Crystal record: Ba2Sr3CaO6 (C2)

Ba2Sr3CaO6 was derived from Sr5CaO6 (C2/m) by replacing 40% of the Sr by Ba in an ordered pattern.

HSE06: hybrid DFT (VASP), gave the structure
r2SCAN: meta-GGA DFT (VASP), relaxed for itself
MACE-MPA-0: machine-learned potential, relaxed for itself

Computing times, on virtual CPUs of a shared AMD EPYC server
Method | k-points | One run
HSE06 (VASP) | 2×2×2 | 5.5 min on 12 CPUs
r2SCAN (VASP) | 5×5×4 | 3.2 min on 6 CPUs
MACE-MPA-0 | n/a | under 1 s on 1 CPU
One run is the wall time to compute the 12-atom cell from scratch, at fixed geometry with those k-points, plus any analysis of its bands, orbitals and charges, which differs between methods. Semilocal runs correct the energies, forces and stresses of HSE06 (VASP) for a coarse k-mesh, and a single run's time leaves them out.

The HSE06 k-mesh is coarse, which can put its gap about 0.1 eV off.

The crystal is monoclinic (C2). Its primitive cell in POSCAR format:
Ba2Sr3CaO6
1.0
-1.0704 3.0297 -5.5643
-1.0704 3.0297 5.5643
6.3904 -0.0085 0
O Ca Sr Ba
6 1 3 2
Direct
0.2581 0.2576 0.745
0.7424 0.7419 0.255
0.9175 0.6037 0.7456
0.1174 0.4289 0.255
0.3963 0.0825 0.2544
0.5711 0.8826 0.745
0.495 0.505 0.5
0.002 0.998 0
0.3359 0.6641 0
0.1664 0.8336 0.5
0.6653 0.3347 0
0.8327 0.1673 0.5

Ba has 6 O at 2.60 to 2.79 Å; Sr has 6 O at 2.51 to 2.70 Å; Ca has 6 O at 2.42 to 2.60 Å.

At 0 K, MACE-MPA-0 finds no imaginary vibration at the zone centre. Its HSE06 energy of mixing from Sr5CaO6 and Ba5CaO6 in the C2/m structure is +18 meV/atom.

Band gap (eV): HSE06 gives 4.22, r2SCAN gives 3.19
Formation energy (eV/atom): HSE06 gives −2.728, r2SCAN gives −2.934, MACE-MPA-0 gives −2.759
Volume per atom (Å³): HSE06 gives 17.95, r2SCAN gives 18.03, MACE-MPA-0 gives 18.41
Bulk modulus (GPa): MACE-MPA-0 gives 77

In HSE06 the gap is direct; the valence edge is mainly O p; the conduction edge is mainly Sr d and Ba d.